Tetragonal MgNi4O5 from first principles

The starting structure is that of MgZn4O5 (P3m1), with Zn replaced by Ni.

Method
VASP relaxed the atoms and the lattice in PBE+U, with PBE PAW potentials (O, Mg, Ni_pv), a 520 eV cutoff, Gaussian smearing of 0.05 eV, U = 6.2 eV on Ni d and 8×8×1 k-points along the computed cell's own vectors. r2SCAN was run once at that geometry, with no U, from the same starting spins. The spins are collinear and spin–orbit coupling is left out, so no moment has an orbital part. An atom's moment is the part within a sphere round it, so the atoms' moments needn't add up to the cell's. In a test, such moments on V to Ni lay typically 0.2 to 0.4 μB from measured ordered moments. In a test, a search of spin orders like the one below ended with antiparallel spins for three in four known antiferromagnets, and with parallel ones for seven in eight ferromagnets.

Computing times, on virtual CPUs of a shared Intel Xeon server
Method | k-points | Work | Runs | Total CPU time
PBE+U (VASP) | 8×8×1 | 1 cell of 20 atoms, relaxed | 30 | 35 h
r2SCAN (VASP) | 8×8×1 | 1 cell of 20 atoms, fixed geometry | 1 | 4.1 h
A total includes any relaxation, mostly from another method's geometry, and further runs for band edges, spin states, other properties or references, whose cells and meshes can differ.

The atoms moved far, or the cell changed much in shape, as it relaxed. So its bonds may not be those of the starting structure. The PBE+U formation energy is against the pure elements, each relaxed by the same method but with no U on Ni. It includes the fitted corrections of Wang et al. (2021) that the Materials Project uses: −0.687 eV for each O and −2.541 eV for each Ni. In a test on known compounds, such values lay typically 0.05 eV per atom from measured enthalpies, and over 0.18 in one case of ten. It doesn't show whether the crystal is stable against other compounds.

Structure
The crystal is tetragonal, P4/mmm (No. 123), with a = 2.990 Å, c = 21.089 Å. These and the sites are of the conventional cell, and the computed one has 20 atoms.

Element | Site | Position | Spin moment in PBE+U (μB) | Spin moment in r2SCAN (μB)
O | 2g | 0, 0, 0.3000 | 0.11 | 0.17
O | 1b | 0, 0, 1/2 | −0.05 | −0.08
O | 2g | 0, 0, 0.1000 | 0.00 | 0.00
O | 2h | 1/2, 1/2, 0.3997 | 0.11 | 0.17
O | 2h | 1/2, 1/2, 0.1999 | −0.08 | −0.12
O | 1c | 1/2, 1/2, 0 | 0.11 | 0.17
Mg | 2h | 1/2, 1/2, 0.0999 | 0.00 | 0.00
Ni | 2g | 0, 0, 0.2003 | −1.78 | −1.66
Ni | 2g | 0, 0, 0.3999 | 1.79 | 1.68
Ni | 1a | 0, 0, 0 | 1.78 | 1.65
Ni | 2h | 1/2, 1/2, 0.2998 | 1.79 | 1.68
Ni | 1d | 1/2, 1/2, 1/2 | −1.79 | −1.67

Results
Net spin moment of the 20-atom cell: PBE+U gives 4.00 μB, r2SCAN gives 4.01 μB
Formation energy: PBE+U gives −1.593 eV/atom
Volume: PBE+U gives 9.43 Å³ per atom

In PBE+U the state given has antiparallel spins that don't cancel, and a gap at the computed k-points. Its spins started with sizes of 3 μB on Ni. The crystal was first relaxed from a start with parallel spins, and two other patterns of signs were then tried at that geometry. The lower lay 7 meV per atom of Ni below the first state, so it was relaxed in its turn and was taken further. The first had parallel spins, with a net moment of 16.00 μB for this cell. So small a difference leaves the true order open. While the symmetry was kept, the lowest of these states had partly filled d levels and no gap. So it was relaxed again with no symmetry, which lets the d orbitals fill otherwise. That lowered it by 482 meV per atom, and gave the structure and values here. The orders weren't compared again. Any distortions of under 0.02 Å were then averaged out. The crystal started in the space group P3m1 and ended in P4/mmm. That change may belong to this one state at 0 K, and need not be seen in a sample.